Computed properties of RbCdBiBr3Cl3 (P1)

RbCdBiBr3Cl3 was modelled from RbCdSbCl6 (P312) by replacing 50% of the Cl by Br in an ordered pattern, then replacing Sb by Bi.

How was it computed?
Structure relaxed by PBEsol in our DFT code. Relaxed separately: the hybrid HSE06 (our DFT code).

Computing times, on virtual CPUs of a shared AMD EPYC server
Method | k-points | One run
PBEsol (our DFT code) | 4×4×4 | 83 s on 1 CPU
r2SCAN (our DFT code) | 4×4×4 | 82 s on 1 CPU
HSE06 (our DFT code) | 3×3×3 | 78 s on 2 CPUs
PBE0+SOC (our DFT code) | 3×3×3 | 3.7 min on 12 CPUs
HSE06 (VASP) | 3×3×3 | not given
One run is the wall time to compute the 9-atom cell from scratch, at fixed geometry with those k-points, plus any analysis of its bands, orbitals and charges, which differs between methods. Semilocal runs correct the energies, forces and stresses of HSE06 (our DFT code), PBE0+SOC (our DFT code) and HSE06 (VASP) for a coarse k-mesh, and a single run's time leaves them out.

Spin-orbit coupling is left out of the properties listed below, though the crystal holds Bi. The formation energy's elemental references include the Br2 molecule. The HSE06 k-mesh is coarse, which can put its gap about 0.05 eV off.

What does the calculation predict?
Band gap (eV): PBEsol gives 3.65, HSE06 gives 4.60
Formation energy (eV/atom): PBEsol gives −1.244, HSE06 gives −1.286
Volume per atom (Å³): PBEsol gives 35.18, HSE06 gives 36.85
Mean static permittivity: PBEsol gives 8.9

In PBEsol the gap is nearly direct; the valence edge is mainly Br p and Cl p. Local-orbital PBEsol+D3(BJ) in the program SIESTA has no result, as its relaxation didn't settle in 14 steps. Local-orbital LDA in the program CP2K has no result, as its relaxation didn't settle in 14 steps.

What is known of its stability?
At 0 K, PBEsol finds no imaginary vibration at the zone centre, though the machine-learned potential PET-OMAD-S finds a vibration that is very soft or unstable.

Where are the atoms?
data_RbCdBiBr3Cl3
_symmetry_space_group_name_H-M 'P1'
_symmetry_Int_Tables_number 1
_cell_length_a 7.077
_cell_length_b 7.078
_cell_length_c 7.283
_cell_angle_alpha 89.82
_cell_angle_beta 89.72
_cell_angle_gamma 60.21
loop_
_atom_site_label
_atom_site_fract_x
_atom_site_fract_y
_atom_site_fract_z
Br1 0.3698 0.9938 0.2754
Br2 0.6468 0.372 0.2763
Cl1 0.9924 0.6445 0.3043
Br3 0.9869 0.3923 0.7401
Cl2 0.384 0.6298 0.7088
Cl3 0.6211 0.9976 0.7086
Rb1 0.999 0.9594 0.9827
Cd1 0.6672 0.6721 0.5024
Bi1 0.333 0.3386 0.5014